Relaxed structures: La2Pd4CdPb

Films of La2Pd4CdPb with (10-10) faces were cut to different thicknesses. Each has the bulk's composition, and bare surfaces. The in-plane lattice was held at the bulk's, and all atoms relaxed.

The (10-10) surface of La2Pd4CdPb (P-3m1), 4.0 Å film, relaxed in PBEsol (VASP):
8
Lattice="4.6743 0 0 0 9.0985 0 0 0 15.699" pbc="T T F"
La 0 2.325 6.652
Pd 0 5.511 6.699
Pd 0 8.201 6.798
Cd 2.337 0 7.849
Pb 2.337 4.549 7.849
Pd 0 0.898 8.901
Pd 0 3.587 9
La 0 6.773 9.047

The (10-10) surface of La2Pd4CdPb (P-3m1), 8.1 Å film, relaxed in PBEsol (VASP):
16
Lattice="4.6743 0 0 0 9.0985 0 0 0 19.7475" pbc="T T F"
Pd 0 5.612 6.75
Pd 0 8.368 6.739
La 0 2.31 6.804
Pb 2.337 4.518 7.634
Cd 2.337 9.04 7.829
Pd 0 0.754 9.179
La 0 6.833 9.246
Pd 0 3.808 9.278
La 2.337 2.266 10.502
Pd 2.337 5.29 10.47
Pd 2.337 8.345 10.569
Cd 0 0.058 11.918
Pb 0 4.58 12.114
La 2.337 6.789 12.944
Pd 2.337 0.73 13.009
Pd 2.337 3.487 12.998

The (10-10) surface of La2Pd4CdPb (P-3m1), 12.1 Å film, relaxed in PBEsol (VASP):
24
Lattice="4.6743 0 0 0 9.0985 0 0 0 23.7959" pbc="T T F"
La 0 2.27 6.779
Pd 0 5.631 6.78
Pd 0 8.382 6.773
Pb 2.337 4.512 7.652
Cd 2.337 9.081 7.857
Pd 0 0.798 9.212
Pd 0 3.781 9.178
La 0 6.86 9.254
Pd 2.337 5.295 10.462
La 2.337 2.282 10.559
Pd 2.337 8.394 10.577
Cd 0 0 11.898
Pb 0 4.549 11.898
Pd 2.337 0.704 13.219
La 2.337 6.816 13.237
Pd 2.337 3.803 13.334
La 0 2.239 14.542
Pd 0 5.318 14.618
Pd 0 8.3 14.584
Cd 2.337 0.018 15.939
Pb 2.337 4.586 16.144
Pd 0 0.716 17.023
Pd 0 3.467 17.016
La 0 6.828 17.017
